Relaxed structures from a DFT study of Si on O's site in ZrO2 (Pca21)

They can include metastable forms and reference structures, such as a clean host or a free molecule. Learned potentials proposed many of the starting structures, and made any amorphous part.

A periodic cell (O63SiZr32), relaxed in r2SCAN:
96
Lattice="10.5722 0 0 5.2861 -10.1442 0 5.2861 0 -10.1948" pbc="T T T"
Zr 15.993 -8.933 -10.181
Zr 10.704 -3.833 -10.172
O 19.843 -9.961 -8.952
O 14.624 -4.889 -8.966
O 14.585 -9.957 -8.913
O 17.268 -5.238 -8.932
O 9.343 -4.887 -8.922
O 6.662 -0.263 -8.925
O 11.936 -0.198 -8.917
O 12.052 -5.439 -8.798
O 13.822 -7.345 -8.589
O 11.089 -8.167 -8.377
O 8.54 -7.264 -8.362
O 8.648 -2.204 -8.381
O 13.93 -2.145 -8.372
O 16.482 -7.934 -8.339
O 5.978 -2.895 -8.339
O 11.298 -2.934 -8.336
Zr 18.289 -8.98 -7.655
Zr 7.765 -3.894 -7.657
Zr 5.092 -1.165 -7.665
Zr 10.391 -1.191 -7.665
Zr 12.958 -9.068 -7.589
Zr 10.265 -6.34 -7.62
Zr 15.661 -6.181 -7.587
Zr 13.133 -3.822 -7.557
Si 12.783 -6.404 -7.535
O 14.448 -9.966 -6.387
O 9.148 -9.916 -6.387
O 6.558 -5.267 -6.363
O 9.174 -4.886 -6.368
O 6.508 -0.227 -6.362
O 11.795 -0.207 -6.373
O 14.629 -4.621 -6.249
O 7.251 -7.976 -5.793
O 15.213 -7.229 -5.806
O 7.259 -2.877 -5.803
O 12.523 -2.902 -5.768
O 9.872 -2.164 -5.813
O 4.61 -2.086 -5.767
O 9.908 -7.222 -5.737
O 12.619 -8.16 -5.494
Zr 10.755 -8.961 -5.063
Zr 16.026 -8.966 -5.107
Zr 8.073 -6.245 -5.074
Zr 13.471 -6.222 -5.089
Zr 10.722 -3.877 -5.137
Zr 5.51 -3.821 -5.059
Zr 8.104 -1.157 -5.086
Zr 13.397 -1.155 -5.096
O 11.983 -5.252 -3.911
O 9.326 -9.93 -3.813
O 14.637 -9.946 -3.829
O 6.716 -5.232 -3.788
O 9.34 -4.858 -3.845
O 14.658 -4.883 -3.779
O 6.675 -0.232 -3.792
O 11.984 -0.179 -3.826
O 5.979 -7.94 -3.292
O 11.27 -2.889 -3.255
O 3.349 -2.17 -3.256
O 8.635 -2.162 -3.261
O 11.229 -7.984 -3.199
O 8.608 -7.212 -3.228
O 13.927 -7.224 -3.178
O 5.991 -2.861 -3.198
Zr 7.744 -8.946 -2.563
Zr 13.029 -8.94 -2.573
Zr 10.429 -6.221 -2.618
Zr 13.052 -3.882 -2.581
Zr 10.416 -1.18 -2.554
Zr 5.124 -6.247 -2.511
Zr 7.765 -3.837 -2.547
Zr 5.111 -1.145 -2.542
O 9.134 -9.936 -1.264
O 14.42 -9.942 -1.301
O 11.799 -5.257 -1.31
O 3.86 -4.847 -1.26
O 9.195 -4.83 -1.33
O 1.224 -0.186 -1.28
O 6.49 -0.172 -1.255
O 6.51 -5.228 -1.217
O 7.17 -7.917 -0.79
O 9.867 -7.236 -0.778
O 12.495 -7.96 -0.694
O 4.568 -7.225 -0.675
O 1.94 -2.883 -0.725
O 7.23 -2.891 -0.679
O 4.585 -2.171 -0.698
O 9.863 -2.162 -0.712
Zr 8.144 -6.236 -0.202
Zr 5.407 -8.965 -0.02
Zr 13.351 -6.234 -0.026
Zr 10.746 -3.868 -0.011
Zr 2.787 -1.171 -0.013
Zr 8.077 -1.151 -0.022

A periodic cell (O63SiZr32, charge +2), relaxed in r2SCAN:
96
Lattice="10.5722 0 0 5.2861 -10.1442 0 5.2861 0 -10.1948" pbc="T T T"
Zr 13.388 -1.188 -10.182
O 9.234 -4.807 -8.953
O 6.635 -0.213 -8.955
O 14.654 -10.019 -8.932
O 19.91 -9.912 -8.896
O 17.233 -5.255 -8.932
O 14.595 -4.961 -8.929
O 11.978 -0.208 -8.91
O 11.987 -5.483 -8.793
O 16.493 -7.952 -8.355
O 13.815 -7.415 -8.433
O 8.541 -7.281 -8.414
O 11.263 -2.989 -8.345
O 5.95 -2.895 -8.346
O 13.903 -2.195 -8.332
O 8.598 -2.131 -8.326
O 11.379 -7.807 -8.149
Zr 13.11 -9.294 -7.672
Zr 10.051 -6.194 -7.664
Zr 7.698 -3.841 -7.663
Zr 18.276 -8.997 -7.628
Zr 15.69 -6.22 -7.58
Zr 13.071 -3.968 -7.562
Zr 10.452 -1.256 -7.644
Zr 5.055 -1.2 -7.633
Si 12.62 -6.666 -7.449
O 9.139 -9.924 -6.37
O 6.551 -5.254 -6.357
O 9.149 -4.843 -6.364
O 6.529 -0.193 -6.372
O 11.797 -0.207 -6.361
O 14.472 -9.988 -6.345
O 14.602 -4.634 -6.255
O 12.609 -7.87 -6.046
O 7.231 -7.961 -5.805
O 9.833 -7.223 -5.798
O 15.222 -7.209 -5.78
O 7.242 -2.864 -5.805
O 12.509 -2.934 -5.778
O 9.881 -2.164 -5.795
O 4.616 -2.08 -5.739
Zr 16.04 -8.952 -5.077
Zr 10.72 -8.942 -5.131
Zr 13.517 -6.133 -5.094
Zr 10.708 -3.857 -5.088
Zr 5.508 -3.82 -5.051
Zr 13.38 -1.183 -5.09
Zr 8.051 -6.246 -5.046
Zr 8.112 -1.194 -5.045
O 12.004 -5.22 -3.915
O 9.36 -9.903 -3.837
O 14.646 -9.94 -3.804
O 6.71 -5.225 -3.774
O 9.345 -4.874 -3.821
O 14.671 -4.847 -3.765
O 12.001 -0.172 -3.815
O 6.71 -0.146 -3.836
O 11.322 -7.907 -3.382
O 6.009 -7.937 -3.263
O 13.955 -7.251 -3.254
O 8.626 -7.228 -3.224
O 11.277 -2.873 -3.244
O 6.019 -2.835 -3.211
O 8.646 -2.17 -3.246
O 3.346 -2.143 -3.235
Zr 13.058 -8.94 -2.557
Zr 10.432 -6.245 -2.613
Zr 13.053 -3.862 -2.571
Zr 5.131 -1.131 -2.564
Zr 7.766 -8.954 -2.549
Zr 5.125 -6.252 -2.515
Zr 7.773 -3.853 -2.526
Zr 10.422 -1.172 -2.542
O 9.15 -9.952 -1.271
O 14.452 -9.923 -1.254
O 11.783 -5.252 -1.319
O 3.857 -4.87 -1.273
O 9.18 -4.854 -1.296
O 1.223 -0.179 -1.275
O 6.517 -0.184 -1.269
O 6.523 -5.252 -1.218
O 12.465 -7.936 -0.76
O 9.848 -7.269 -0.764
O 7.175 -7.954 -0.716
O 4.56 -7.23 -0.657
O 1.928 -2.905 -0.698
O 7.226 -2.896 -0.669
O 4.579 -2.189 -0.712
O 9.866 -2.168 -0.697
Zr 8.128 -6.253 -0.146
Zr 13.303 -6.213 -0.068
Zr 5.415 -8.966 -0.034
Zr 10.733 -8.958 -0.001
Zr 5.429 -3.854 -0.009
Zr 10.706 -3.897 -0.005
Zr 2.799 -1.209 -0.044

A periodic cell (O63SiZr32, charge +2, atomic moments summing to 1.3 μB), relaxed in r2SCAN:
96
Lattice="10.5722 0 0 5.2861 -10.1442 0 5.2861 0 -10.1948" pbc="T T T"
O 6.646 -0.259 -8.959
O 14.642 -9.984 -8.947
O 19.913 -9.937 -8.905
O 17.247 -5.266 -8.927
O 14.605 -4.956 -8.902
O 9.244 -4.774 -8.945
O 11.984 -0.191 -8.922
O 11.993 -5.427 -8.792
O 16.491 -7.959 -8.361
O 8.567 -7.292 -8.441
O 11.275 -2.935 -8.37
O 13.904 -2.193 -8.352
O 13.784 -7.322 -8.307
O 5.947 -2.91 -8.343
O 8.602 -2.117 -8.328
O 11.358 -7.922 -8.246
Zr 13.096 -9.282 -7.686
Zr 7.712 -3.836 -7.661
Zr 10.446 -1.222 -7.66
Zr 18.308 -8.981 -7.646
Zr 10.071 -6.16 -7.595
Zr 15.745 -6.225 -7.606
Zr 13.06 -3.9 -7.57
Zr 5.073 -1.196 -7.647
Si 12.451 -6.699 -7.407
O 14.474 -9.972 -6.358
O 9.151 -9.927 -6.375
O 6.533 -5.251 -6.353
O 6.53 -0.205 -6.381
O 11.809 -0.208 -6.369
O 9.092 -4.822 -6.305
O 14.564 -4.728 -6.289
O 12.571 -7.9 -6.027
O 7.228 -7.952 -5.826
O 9.834 -7.214 -5.765
O 15.205 -7.223 -5.794
O 7.225 -2.855 -5.806
O 12.517 -2.946 -5.777
O 4.589 -2.12 -5.777
O 9.882 -2.147 -5.815
Zr 16.045 -8.957 -5.09
Zr 10.725 -8.945 -5.13
Zr 5.489 -3.829 -5.07
Zr 10.676 -3.831 -5.069
Zr 8.11 -1.186 -5.062
Zr 13.382 -1.18 -5.094
Zr 8.044 -6.253 -5.024
Zr 13.531 -6.164 -5.041
O 12.002 -5.23 -3.935
O 9.359 -9.918 -3.843
O 14.647 -9.939 -3.812
O 6.708 -5.222 -3.771
O 9.348 -4.885 -3.789
O 14.675 -4.855 -3.772
O 12 -0.173 -3.819
O 6.71 -0.149 -3.844
O 11.319 -7.918 -3.363
O 6.019 -7.932 -3.277
O 8.658 -2.178 -3.268
O 13.963 -7.257 -3.245
O 8.63 -7.237 -3.209
O 11.283 -2.867 -3.239
O 6.021 -2.84 -3.235
O 3.351 -2.155 -3.248
Zr 13.062 -8.952 -2.556
Zr 10.431 -6.254 -2.591
Zr 13.052 -3.867 -2.573
Zr 5.132 -1.143 -2.571
Zr 7.767 -8.959 -2.544
Zr 5.142 -6.252 -2.507
Zr 7.777 -3.852 -2.524
Zr 10.424 -1.159 -2.536
O 9.163 -9.951 -1.281
O 14.454 -9.927 -1.26
O 11.79 -5.253 -1.319
O 3.864 -4.871 -1.279
O 9.173 -4.855 -1.27
O 1.229 -0.169 -1.272
O 6.526 -0.188 -1.283
O 6.529 -5.255 -1.213
O 12.471 -7.932 -0.767
O 7.201 -7.953 -0.7
O 9.849 -7.256 -0.723
O 4.576 -7.233 -0.679
O 1.93 -2.907 -0.704
O 7.227 -2.888 -0.685
O 4.582 -2.189 -0.723
O 9.868 -2.173 -0.705
Zr 8.117 -6.237 -0.101
Zr 13.336 -6.221 -0.054
Zr 2.806 -1.212 -0.054
Zr 10.747 -8.958 -0.019
Zr 5.434 -8.947 -0.001
Zr 5.43 -3.858 -0.002
Zr 10.712 -3.898 -0.003
Zr 8.105 -1.176 -0.003

A periodic cell (O63SiZr32, charge +4), relaxed in r2SCAN:
96
Lattice="10.5722 0 0 5.2861 -10.1442 0 5.2861 0 -10.1948" pbc="T T T"
Zr 16.03 -8.933 -10.168
Zr 10.739 -3.851 -10.155
Zr 16.038 -3.894 -10.176
Zr 10.735 -8.855 -10.127
O 14.622 -9.942 -8.922
O 19.951 -9.936 -8.879
O 17.301 -5.273 -8.869
O 9.279 -4.801 -8.906
O 6.67 -0.203 -8.923
O 11.996 -0.172 -8.913
O 12.138 -5.274 -8.763
O 14.717 -4.887 -8.836
O 8.576 -7.392 -8.529
O 6.022 -2.825 -8.456
O 13.977 -2.151 -8.492
O 11.338 -2.864 -8.383
O 8.634 -2.164 -8.39
O 16.471 -7.961 -8.341
O 11.342 -7.82 -8.299
O 13.748 -7.246 -8.284
Zr 13.073 -9.178 -7.68
Zr 5.111 -1.19 -7.669
Zr 10.403 -1.181 -7.673
Zr 18.31 -9.01 -7.625
Zr 7.677 -3.822 -7.619
Zr 13.101 -3.659 -7.577
Zr 15.678 -6.281 -7.535
Zr 9.961 -6.223 -7.546
Si 12.447 -6.49 -7.382
O 13.645 -5.442 -6.561
O 6.476 -0.144 -6.358
O 9.114 -10.071 -6.335
O 14.429 -9.96 -6.344
O 6.237 -5.111 -6.281
O 8.961 -4.922 -6.259
O 11.772 -0.218 -6.34
O 12.531 -7.822 -6.087
O 14.882 -2.514 -6.095
O 9.761 -2.196 -5.96
O 17.727 -7.894 -5.912
O 7.098 -2.741 -5.864
O 9.71 -7.343 -5.811
O 12.324 -2.953 -5.803
O 15.123 -7.273 -5.691
Zr 10.693 -8.965 -5.115
Zr 16.044 -8.942 -5.077
Zr 8.098 -1.155 -5.082
Zr 13.329 -1.233 -5.082
Zr 7.992 -6.324 -4.928
Zr 5.466 -3.729 -4.917
Zr 10.513 -3.615 -4.785
Zr 13.311 -6.487 -4.689
O 11.974 -5.116 -3.892
O 14.661 -4.971 -3.888
O 9.388 -9.957 -3.816
O 14.647 -9.957 -3.777
O 12.041 -0.157 -3.785
O 6.714 -0.13 -3.801
O 6.76 -5.157 -3.704
O 9.367 -4.964 -3.723
O 11.587 -7.724 -3.582
O 8.902 -2.375 -3.519
O 6.154 -7.839 -3.353
O 3.553 -2.292 -3.426
O 6.176 -2.743 -3.264
O 8.778 -7.33 -3.249
O 11.44 -2.723 -3.224
O 14.095 -7.324 -3.049
Zr 13.118 -3.86 -2.56
Zr 7.793 -8.955 -2.498
Zr 13.066 -9.003 -2.479
Zr 10.477 -6.265 -2.529
Zr 5.234 -6.223 -2.48
Zr 7.85 -3.829 -2.462
Zr 5.146 -1.13 -2.511
Zr 10.461 -1.085 -2.471
O 9.173 -9.968 -1.259
O 11.841 -5.236 -1.295
O 3.923 -4.838 -1.301
O 6.534 -0.154 -1.258
O 14.47 -9.904 -1.228
O 6.574 -5.217 -1.168
O 9.219 -4.866 -1.233
O 1.23 -0.11 -1.229
O 12.436 -7.888 -0.806
O 1.952 -2.865 -0.768
O 9.832 -2.211 -0.815
O 7.227 -7.892 -0.719
O 9.858 -7.26 -0.724
O 4.625 -7.175 -0.658
O 7.221 -2.827 -0.73
O 4.585 -2.199 -0.743
Zr 13.364 -6.204 -0.05
Zr 8.142 -6.197 -0.04
Zr 2.798 -1.211 -0.007
Zr 8.12 -1.14 -0.011

A periodic cell (O63SiZr32, charge -1, atomic moments summing to 0.7 μB), relaxed in r2SCAN:
96
Lattice="10.5722 0 0 5.2861 -10.1442 0 5.2861 0 -10.1948" pbc="T T T"
Zr 10.704 -8.951 -10.189
Zr 15.985 -8.919 -10.173
Zr 10.711 -3.837 -10.192
Zr 8.061 -1.16 -10.184
Zr 13.36 -1.16 -10.194
O 14.627 -4.88 -8.994
O 14.602 -9.959 -8.906
O 19.851 -9.949 -8.941
O 17.274 -5.228 -8.944
O 9.349 -4.861 -8.921
O 6.658 -0.236 -8.918
O 11.946 -0.174 -8.913
O 12.045 -5.461 -8.831
O 13.859 -7.342 -8.684
O 11.112 -8.129 -8.352
O 8.552 -7.247 -8.353
O 11.299 -2.896 -8.396
O 8.638 -2.193 -8.364
O 13.937 -2.145 -8.37
O 16.492 -7.927 -8.332
O 5.985 -2.89 -8.342
Zr 18.301 -8.961 -7.656
Zr 7.761 -3.893 -7.658
Zr 5.092 -1.164 -7.666
Zr 10.396 -1.181 -7.674
Si 12.856 -6.434 -7.581
Zr 10.285 -6.29 -7.586
Zr 15.639 -6.172 -7.589
Zr 12.973 -9.012 -7.527
Zr 13.092 -3.843 -7.546
O 14.473 -9.957 -6.368
O 9.156 -9.911 -6.381
O 6.558 -5.271 -6.373
O 9.15 -4.88 -6.352
O 6.512 -0.241 -6.352
O 11.807 -0.215 -6.373
O 14.631 -4.628 -6.27
O 7.271 -7.991 -5.784
O 15.254 -7.232 -5.78
O 7.255 -2.882 -5.789
O 12.516 -2.91 -5.759
O 9.865 -2.159 -5.824
O 4.608 -2.086 -5.761
O 9.93 -7.208 -5.71
O 12.624 -8.228 -5.405
Zr 16.035 -8.978 -5.099
Zr 13.459 -6.293 -5.12
Zr 8.062 -6.246 -5.078
Zr 10.701 -3.871 -5.144
Zr 5.495 -3.835 -5.07
Zr 13.397 -1.16 -5.102
Zr 8.099 -1.149 -5.091
Zr 10.744 -8.982 -5.046
O 11.963 -5.269 -3.944
O 9.319 -4.861 -3.853
O 14.635 -9.952 -3.817
O 9.315 -9.94 -3.803
O 6.7 -5.24 -3.802
O 14.637 -4.899 -3.797
O 6.664 -0.255 -3.774
O 11.983 -0.191 -3.82
O 5.976 -7.949 -3.287
O 3.345 -2.179 -3.257
O 8.634 -2.163 -3.267
O 11.212 -8.004 -3.175
O 8.597 -7.209 -3.225
O 13.916 -7.237 -3.159
O 5.973 -2.874 -3.198
O 11.27 -2.891 -3.241
Zr 13.022 -8.95 -2.563
Zr 7.737 -8.948 -2.557
Zr 10.432 -6.219 -2.639
Zr 13.045 -3.898 -2.601
Zr 7.757 -3.839 -2.57
Zr 5.106 -6.253 -2.527
Zr 5.103 -1.154 -2.529
Zr 10.412 -1.182 -2.541
O 9.204 -4.814 -1.355
O 9.121 -9.935 -1.255
O 14.412 -9.944 -1.284
O 11.804 -5.259 -1.324
O 3.859 -4.846 -1.269
O 1.216 -0.179 -1.272
O 6.509 -5.223 -1.246
O 6.475 -0.169 -1.24
O 7.166 -7.91 -0.801
O 9.877 -7.228 -0.806
O 12.5 -7.959 -0.679
O 4.573 -7.221 -0.678
O 1.946 -2.877 -0.726
O 7.234 -2.884 -0.709
O 4.577 -2.168 -0.694
O 9.867 -2.157 -0.705
Zr 8.15 -6.221 -0.238
Zr 13.363 -6.235 -0.016
Zr 10.749 -3.87 -0.017

A periodic cell (O63SiZr32, charge +1, atomic moments summing to 0.7 μB), relaxed in r2SCAN:
96
Lattice="10.5722 0 0 5.2861 -10.1442 0 5.2861 0 -10.1948" pbc="T T T"
Zr 15.996 -3.905 -10.191
Zr 13.389 -1.19 -10.178
O 6.641 -0.274 -8.962
O 14.65 -10.017 -8.942
O 19.912 -9.936 -8.902
O 17.24 -5.262 -8.926
O 14.593 -4.96 -8.921
O 9.256 -4.79 -8.941
O 11.985 -0.185 -8.917
O 11.992 -5.455 -8.818
O 16.486 -7.947 -8.353
O 13.788 -7.406 -8.421
O 8.574 -7.283 -8.427
O 11.276 -2.947 -8.376
O 11.363 -7.929 -8.251
O 5.946 -2.914 -8.334
O 13.901 -2.198 -8.334
O 8.601 -2.133 -8.323
Zr 13.087 -9.298 -7.694
Zr 7.71 -3.859 -7.66
Zr 10.454 -1.241 -7.652
Zr 18.302 -8.965 -7.645
Zr 10.134 -6.163 -7.583
Zr 15.667 -6.223 -7.576
Zr 5.054 -1.21 -7.639
Si 12.548 -6.681 -7.451
Zr 13.047 -3.968 -7.544
O 14.471 -9.974 -6.356
O 9.148 -9.911 -6.373
O 6.533 -5.255 -6.355
O 6.532 -0.209 -6.378
O 11.802 -0.197 -6.367
O 9.1 -4.824 -6.309
O 14.59 -4.632 -6.254
O 12.581 -7.892 -6.053
O 7.231 -7.952 -5.814
O 9.843 -7.211 -5.752
O 15.207 -7.209 -5.777
O 7.235 -2.857 -5.801
O 12.513 -2.904 -5.772
O 9.882 -2.152 -5.806
O 4.612 -2.077 -5.739
Zr 16.037 -8.952 -5.088
Zr 10.731 -8.945 -5.136
Zr 13.496 -6.127 -5.104
Zr 10.707 -3.858 -5.101
Zr 5.501 -3.818 -5.056
Zr 8.116 -1.187 -5.059
Zr 13.38 -1.17 -5.094
Zr 8.044 -6.244 -5.036
O 11.999 -5.221 -3.906
O 9.363 -9.902 -3.836
O 14.651 -9.939 -3.807
O 6.706 -5.217 -3.776
O 9.346 -4.874 -3.8
O 14.664 -4.847 -3.769
O 12 -0.166 -3.818
O 6.714 -0.143 -3.839
O 11.318 -7.916 -3.367
O 6.013 -7.931 -3.279
O 13.949 -7.255 -3.26
O 8.65 -2.169 -3.255
O 8.622 -7.223 -3.208
O 11.284 -2.865 -3.231
O 6.022 -2.833 -3.219
O 3.347 -2.141 -3.234
Zr 13.066 -8.94 -2.551
Zr 10.437 -6.243 -2.606
Zr 13.049 -3.866 -2.573
Zr 5.13 -1.133 -2.565
Zr 7.764 -8.953 -2.547
Zr 5.115 -6.254 -2.526
Zr 7.777 -3.851 -2.528
Zr 10.424 -1.168 -2.533
O 9.154 -9.951 -1.275
O 14.445 -9.933 -1.252
O 11.787 -5.255 -1.309
O 3.86 -4.875 -1.27
O 9.178 -4.854 -1.284
O 1.226 -0.174 -1.272
O 6.515 -0.183 -1.271
O 6.524 -5.257 -1.228
O 12.471 -7.936 -0.752
O 9.85 -7.262 -0.752
O 7.185 -7.954 -0.725
O 4.567 -7.242 -0.691
O 1.931 -2.915 -0.694
O 7.232 -2.894 -0.683
O 4.583 -2.196 -0.721
O 9.871 -2.175 -0.695
Zr 8.121 -6.25 -0.134
Zr 2.808 -1.221 -0.052
Zr 5.43 -8.951 0.001
Zr 10.738 -8.95 -0.003
Zr 13.333 -6.224 -0.037
Zr 5.433 -3.865 -0.005

A periodic cell (O63SiZr32, charge +3, atomic moments summing to 0.6 μB), relaxed in r2SCAN:
96
Lattice="10.5722 0 0 5.2861 -10.1442 0 5.2861 0 -10.1948" pbc="T T T"
O 9.229 -4.796 -8.959
O 6.641 -0.199 -8.959
O 14.646 -9.991 -8.944
O 19.911 -9.913 -8.907
O 17.245 -5.258 -8.939
O 14.608 -4.959 -8.913
O 11.977 -0.217 -8.924
O 11.997 -5.458 -8.773
O 16.499 -7.969 -8.367
O 8.526 -7.281 -8.422
O 5.953 -2.891 -8.361
O 13.905 -2.191 -8.359
O 13.817 -7.339 -8.324
O 11.267 -2.978 -8.349
O 8.598 -2.115 -8.334
O 11.37 -7.802 -8.13
Zr 13.122 -9.283 -7.668
Zr 10.008 -6.198 -7.675
Zr 7.705 -3.823 -7.669
Zr 10.446 -1.238 -7.66
Zr 18.285 -9.015 -7.637
Zr 15.763 -6.229 -7.61
Zr 13.091 -3.896 -7.595
Zr 5.076 -1.183 -7.649
Si 12.536 -6.684 -7.408
O 14.48 -9.992 -6.354
O 9.144 -9.944 -6.378
O 6.555 -5.254 -6.361
O 9.151 -4.841 -6.361
O 6.531 -0.199 -6.384
O 11.808 -0.222 -6.37
O 14.572 -4.739 -6.296
O 12.607 -7.89 -6.015
O 7.231 -7.965 -5.82
O 9.83 -7.224 -5.809
O 15.223 -7.225 -5.796
O 12.506 -2.985 -5.797
O 7.235 -2.868 -5.812
O 9.884 -2.163 -5.808
O 4.588 -2.134 -5.791
Zr 16.046 -8.961 -5.082
Zr 10.721 -8.943 -5.137
Zr 5.493 -3.841 -5.071
Zr 8.107 -1.195 -5.056
Zr 13.384 -1.198 -5.095
Zr 8.054 -6.26 -5.04
Zr 13.545 -6.175 -5.029
Zr 10.679 -3.831 -5.047
O 9.36 -9.926 -3.854
O 12.005 -5.229 -3.945
O 14.641 -9.944 -3.814
O 6.715 -5.236 -3.775
O 9.345 -4.886 -3.81
O 14.684 -4.862 -3.772
O 6.706 -0.155 -3.848
O 12.003 -0.183 -3.824
O 11.325 -7.915 -3.383
O 6.014 -7.949 -3.258
O 11.277 -2.874 -3.251
O 3.353 -2.163 -3.26
O 8.66 -2.185 -3.268
O 13.969 -7.254 -3.236
O 8.637 -7.245 -3.231
O 6.022 -2.845 -3.24
Zr 7.774 -8.965 -2.554
Zr 13.053 -8.955 -2.567
Zr 10.43 -6.26 -2.601
Zr 13.059 -3.868 -2.578
Zr 5.132 -1.147 -2.577
Zr 5.153 -6.255 -2.501
Zr 7.769 -3.858 -2.528
Zr 10.425 -1.161 -2.549
O 9.162 -9.956 -1.285
O 14.465 -9.916 -1.27
O 11.789 -5.252 -1.332
O 3.862 -4.871 -1.285
O 9.176 -4.858 -1.287
O 1.231 -0.179 -1.282
O 6.53 -0.192 -1.288
O 6.531 -5.255 -1.208
O 12.468 -7.939 -0.775
O 7.192 -7.958 -0.693
O 9.847 -7.265 -0.742
O 1.931 -2.905 -0.712
O 7.223 -2.891 -0.676
O 4.578 -2.189 -0.722
O 9.865 -2.167 -0.711
O 4.576 -7.222 -0.639
Zr 8.128 -6.245 -0.116
Zr 13.308 -6.218 -0.089
Zr 2.8 -1.204 -0.056
Zr 5.42 -8.971 -0.044
Zr 10.742 -8.967 -0.023
Zr 5.426 -3.851 -0.016
Zr 10.711 -3.893 -0.018
Zr 8.104 -1.175 -0.018

A periodic cell (O63SiZr32, charge +4), relaxed in r2SCAN:
96
Lattice="10.5722 0 0 5.2861 -10.1442 0 5.2861 0 -10.1948" pbc="T T T"
O 11.953 -0.23 -8.955
O 14.679 -9.941 -8.893
O 11.989 -5.255 -8.943
O 17.314 -5.295 -8.902
O 9.322 -4.895 -8.949
O 14.642 -4.844 -8.93
O 6.799 -0.07 -8.929
O 20.108 -9.8 -8.748
O 16.433 -7.864 -8.492
O 6.053 -2.895 -8.485
O 13.797 -7.201 -8.362
O 11.284 -2.895 -8.41
O 8.658 -2.22 -8.45
O 13.958 -2.115 -8.374
O 8.758 -7.457 -8.231
Zr 17.927 -8.936 -7.656
Zr 10.48 -6.04 -7.699
Zr 7.775 -3.886 -7.681
Zr 13.058 -3.84 -7.665
Zr 13.101 -8.909 -7.552
Zr 15.666 -6.172 -7.643
Zr 5.179 -1.339 -7.637
Zr 10.342 -1.24 -7.648
Si 10.065 -8.651 -7.484
O 11.241 -9.727 -6.66
O 8.908 -9.705 -6.44
O 11.818 -5.207 -6.371
O 6.485 -5.141 -6.372
O 9.159 -4.943 -6.389
O 14.435 -4.818 -6.364
O 14.233 -10.056 -6.302
O 11.593 -0.109 -6.347
O 9.959 -7.434 -6.13
O 7.078 -2.639 -6.04
O 17.625 -7.828 -5.884
O 15.092 -7.285 -5.917
O 12.481 -2.796 -5.89
O 4.556 -2.087 -5.857
O 9.812 -2.276 -5.846
O 12.528 -7.908 -5.699
Zr 8.061 -6.254 -5.146
Zr 13.415 -6.237 -5.083
Zr 10.778 -3.874 -5.075
Zr 5.421 -3.837 -5.104
Zr 13.348 -1.125 -5.147
Zr 15.939 -8.896 -5
Zr 8.145 -1.308 -4.946
Zr 10.702 -8.757 -4.73
O 6.742 -0.112 -3.932
O 9.379 -10.042 -3.821
O 6.755 -5.276 -3.849
O 12.03 -5.262 -3.808
O 9.356 -4.915 -3.838
O 14.707 -4.896 -3.813
O 12.051 -0.159 -3.825
O 14.708 -10.014 -3.728
O 8.93 -7.462 -3.612
O 6.133 -2.832 -3.389
O 3.414 -2.247 -3.389
O 6.118 -7.915 -3.27
O 14.056 -7.324 -3.3
O 11.336 -2.893 -3.299
O 8.732 -2.247 -3.233
O 11.433 -7.902 -3.068
Zr 7.835 -8.969 -2.584
Zr 7.797 -3.938 -2.553
Zr 13.123 -3.874 -2.555
Zr 5.151 -1.238 -2.582
Zr 13.159 -8.986 -2.51
Zr 5.161 -6.249 -2.533
Zr 10.445 -6.185 -2.518
Zr 10.501 -1.237 -2.502
O 9.188 -9.967 -1.29
O 11.855 -5.297 -1.26
O 6.548 -5.239 -1.287
O 3.889 -4.916 -1.277
O 9.201 -4.883 -1.29
O 1.3 -0.191 -1.301
O 6.558 -0.222 -1.341
O 14.506 -9.964 -1.179
O 7.236 -7.931 -0.762
O 9.822 -7.283 -0.81
O 1.944 -2.855 -0.787
O 7.227 -2.874 -0.755
O 4.578 -2.216 -0.813
O 4.625 -7.253 -0.67
O 9.885 -2.189 -0.694
O 12.574 -8.025 -0.635
Zr 5.527 -8.985 -0.098
Zr 10.715 -8.989 -0.095
Zr 13.387 -6.288 -0.021
Zr 8.116 -6.248 -0.011
Zr 5.444 -3.873 -0.043
Zr 10.787 -3.904 -0.046
Zr 2.828 -1.16 -0.001
Zr 8.08 -1.228 -0.027
